Trigonal Sn6O from first principles

This crystal was derived from Ge6O (P-31c; itself made from Ti6O by substitution) by replacing Ge by Sn.

How was it computed?
PBEsol: plane-wave DFT (VASP), gave the structure
SevenNet-0: machine-learned potential, relaxed for itself

Computing times, on virtual CPUs of a shared server
Method | k-points | One run
PBEsol (VASP) | 7×7×3 | 2.7 min on 4 CPUs
r2SCAN (VASP) | 7×7×3 | 6.8 min on 2 CPUs
SevenNet-0 | n/a | under 1 s on 1 CPU
One run is the wall time to compute the 14-atom cell from scratch, at fixed geometry with those k-points, plus any analysis of its bands, orbitals and charges, which differs between methods.

A machine-learned potential finds that this structure, once disturbed, distorts and gains at least 48 meV per atom. The density of states is a broadened average over interpolated bands, and can be 20% or more from the value at the Fermi level itself.

Where are the atoms?
{"space_group": "P-31c (No. 163)", "abc_angstrom": [5.897, 5.897, 10.76], "angles": [90, 90, 120], "sites": [["O", "2d", 0.6667, 0.3333, 0.25], ["Sn", "12i", 0.022, 0.3378, 0.3761]]}

What is known of its stability?
At 0 K, SevenNet-0 finds it unstable, with imaginary vibration at the zone centre (down to 117i cm⁻¹).

What does the calculation predict?
Formation energy (eV/atom): PBEsol gives −0.219, SevenNet-0 gives −0.188
Volume per atom (Å³): PBEsol gives 23.14, SevenNet-0 gives 23.50
Density of states within 0.4 eV of E_F (states/eV per atom): PBEsol gives 0.48

It has no band gap in PBEsol, and the states at the Fermi level are mainly Sn p. The tight-binding model GFN1-xTB has no result, as it relaxes the parent to another structure.